Relaxed structures: InGaAl2Sb4

In InGaAl2Sb4, every Ga atom was replaced by B, Sc or Ti. Each began in the structure of InGaAl2Sb4, and the atoms and the lattice relaxed within its symmetry.

InGaAl2Sb4 (I-4), relaxed in vdW-DF2 (VASP):
{"group": "I-4", "cell": {"a": 6.492, "c": 12.975}, "sites": [["Al", "2b", 0, 0, 0.5], ["Al", "2c", 0, 0.5, 0.25], ["Ga", "2d", 0, 0.5, 0.75], ["In", "2a", 0, 0, 0], ["Sb", "8g", 0.2367, 0.7603, 0.3711]]}

InGaAl2Sb4 (I-4), relaxed in HSE06 (our DFT code):
{"group": "I-4", "cell": {"a": 6.252, "c": 12.508}, "sites": [["Al", "2b", 0, 0, 0.5], ["Al", "2c", 0, 0.5, 0.25], ["Ga", "2d", 0, 0.5, 0.75], ["In", "2a", 0, 0, 0], ["Sb", "8g", 0.2392, 0.2404, 0.6292]]}

InGaAl2Sb4 (I-4), relaxed in HISS (our DFT code):
{"group": "I-4", "cell": {"a": 6.219, "c": 12.443}, "sites": [["Al", "2b", 0, 0, 0.5], ["Al", "2c", 0, 0.5, 0.25], ["Ga", "2d", 0, 0.5, 0.75], ["In", "2a", 0, 0, 0], ["Sb", "8g", 0.2391, 0.2414, 0.6292]]}

InBAl2Sb4 (I-4), relaxed in PBEsol (our DFT code):
{"group": "I-4", "cell": {"a": 6.01, "c": 11.998}, "sites": [["Al", "2b", 0, 0, 0.5], ["Al", "2c", 0, 0.5, 0.25], ["B", "2d", 0, 0.5, 0.75], ["In", "2a", 0, 0, 0], ["Sb", "8g", 0.2114, 0.2689, 0.6388]]}

InBAl2Sb4 (I-4), relaxed in vdW-DF2 (VASP):
{"group": "I-4", "cell": {"a": 6.242, "c": 12.467}, "sites": [["Al", "2b", 0, 0, 0.5], ["Al", "2c", 0, 0.5, 0.25], ["B", "2d", 0, 0.5, 0.75], ["In", "2a", 0, 0, 0], ["Sb", "8g", 0.2113, 0.2666, 0.6385]]}

InBAl2Sb4 (I-4), relaxed in HSE06 (our DFT code):
{"group": "I-4", "cell": {"a": 6.024, "c": 12.032}, "sites": [["Al", "2b", 0, 0, 0.5], ["Al", "2c", 0, 0.5, 0.25], ["B", "2d", 0, 0.5, 0.75], ["In", "2a", 0, 0, 0], ["Sb", "8g", 0.2119, 0.2684, 0.6387]]}

InBAl2Sb4 (I-4), relaxed in HISS (our DFT code):
{"group": "I-4", "cell": {"a": 5.998, "c": 11.978}, "sites": [["Al", "2b", 0, 0, 0.5], ["Al", "2c", 0, 0.5, 0.25], ["B", "2d", 0, 0.5, 0.75], ["In", "2a", 0, 0, 0], ["Sb", "8g", 0.2124, 0.2687, 0.6385]]}

InScAl2Sb4 (I-4), relaxed in PBEsol (our DFT code):
{"group": "I-4", "cell": {"a": 6.385, "c": 12.534}, "sites": [["Al", "2b", 0, 0, 0.5], ["Al", "2c", 0, 0.5, 0.25], ["In", "2a", 0, 0, 0], ["Sb", "8g", 0.2284, 0.7509, 0.374], ["Sc", "2d", 0, 0.5, 0.75]]}

InScAl2Sb4 (I-4), relaxed in vdW-DF2 (VASP):
{"group": "I-4", "cell": {"a": 6.619, "c": 13.001}, "sites": [["Al", "2b", 0, 0, 0.5], ["Al", "2c", 0, 0.5, 0.25], ["In", "2a", 0, 0, 0], ["Sb", "8g", 0.2276, 0.7549, 0.3725], ["Sc", "2d", 0, 0.5, 0.75]]}

InScAl2Sb4 (I-4), relaxed in HSE06 (our DFT code):
{"group": "I-4", "cell": {"a": 6.411, "c": 12.604}, "sites": [["Al", "2b", 0, 0, 0.5], ["Al", "2c", 0, 0.5, 0.25], ["In", "2a", 0, 0, 0], ["Sb", "8g", 0.2269, 0.7497, 0.3747], ["Sc", "2d", 0, 0.5, 0.75]]}

InScAl2Sb4 (I-4), relaxed in HISS (our DFT code):
{"group": "I-4", "cell": {"a": 6.386, "c": 12.57}, "sites": [["Al", "2b", 0, 0, 0.5], ["Al", "2c", 0, 0.5, 0.25], ["In", "2a", 0, 0, 0], ["Sb", "8g", 0.2268, 0.7485, 0.3752], ["Sc", "2d", 0, 0.5, 0.75]]}

InTiAl2Sb4 (I-4), spin-polarized, relaxed in PBEsol (our DFT code):
{"group": "I-4", "cell": {"a": 6.314, "c": 12.396}, "sites": [["Al", "2b", 0, 0, 0.5], ["Al", "2c", 0, 0.5, 0.25], ["In", "2a", 0, 0, 0], ["Sb", "8g", 0.2372, 0.7603, 0.3699], ["Ti", "2d", 0, 0.5, 0.75]]}

InTiAl2Sb4 (I-4), spin-polarized, relaxed in vdW-DF2 (VASP):
{"group": "I-4", "cell": {"a": 6.554, "c": 12.878}, "sites": [["Al", "2b", 0, 0, 0.5], ["Al", "2c", 0, 0.5, 0.25], ["In", "2a", 0, 0, 0], ["Sb", "8g", 0.2352, 0.7631, 0.3689], ["Ti", "2d", 0, 0.5, 0.75]]}

InTiAl2Sb4 (I-4), spin-polarized, relaxed in HSE06 (our DFT code):
{"group": "I-4", "cell": {"a": 6.395, "c": 12.33}, "sites": [["Al", "2b", 0, 0, 0.5], ["Al", "2c", 0, 0.5, 0.25], ["In", "2a", 0, 0, 0], ["Sb", "8g", 0.2325, 0.755, 0.3712], ["Ti", "2d", 0, 0.5, 0.75]]}

InTiAl2Sb4 (I-4), spin-polarized, relaxed in HISS (our DFT code):
{"group": "I-4", "cell": {"a": 6.376, "c": 12.297}, "sites": [["Al", "2b", 0, 0, 0.5], ["Al", "2c", 0, 0.5, 0.25], ["In", "2a", 0, 0, 0], ["Sb", "8g", 0.2319, 0.7532, 0.372], ["Ti", "2d", 0, 0.5, 0.75]]}

InScAl2Sb4 (I-4), held on the lattice of InGaAl2Sb4, relaxed in r2SCAN (our DFT code):
{"group": "I-4", "cell": {"a": 6.256, "c": 12.518}, "sites": [["Al", "2b", 0, 0, 0.5], ["Al", "2c", 0, 0.5, 0.25], ["In", "2a", 0, 0, 0], ["Sb", "8g", 0.2269, 0.7503, 0.3748], ["Sc", "2d", 0, 0.5, 0.75]]}

InScAl2Sb4 (I-4), held on the lattice of InGaAl2Sb4, relaxed in PBEsol (our DFT code):
{"group": "I-4", "cell": {"a": 6.231, "c": 12.468}, "sites": [["Al", "2b", 0, 0, 0.5], ["Al", "2c", 0, 0.5, 0.25], ["In", "2a", 0, 0, 0], ["Sb", "8g", 0.228, 0.751, 0.3745], ["Sc", "2d", 0, 0.5, 0.75]]}

InScAl2Sb4 (I-4), held on the lattice of InGaAl2Sb4, relaxed in vdW-DF2 (VASP):
{"group": "I-4", "cell": {"a": 6.493, "c": 12.979}, "sites": [["Al", "2b", 0, 0, 0.5], ["Al", "2c", 0, 0.5, 0.25], ["In", "2a", 0, 0, 0], ["Sb", "8g", 0.2275, 0.7545, 0.373], ["Sc", "2d", 0, 0.5, 0.75]]}

InScAl2Sb4 (I-4), held on the lattice of InGaAl2Sb4, relaxed in HSE06 (our DFT code):
{"group": "I-4", "cell": {"a": 6.252, "c": 12.507}, "sites": [["Al", "2b", 0, 0, 0.5], ["Al", "2c", 0, 0.5, 0.25], ["In", "2a", 0, 0, 0], ["Sb", "8g", 0.2265, 0.7497, 0.375], ["Sc", "2d", 0, 0.5, 0.75]]}

InScAl2Sb4 (I-4), held on the lattice of InGaAl2Sb4, relaxed in HISS (our DFT code):
{"group": "I-4", "cell": {"a": 6.219, "c": 12.443}, "sites": [["Al", "2b", 0, 0, 0.5], ["Al", "2c", 0, 0.5, 0.25], ["In", "2a", 0, 0, 0], ["Sb", "8g", 0.2264, 0.7486, 0.3755], ["Sc", "2d", 0, 0.5, 0.75]]}
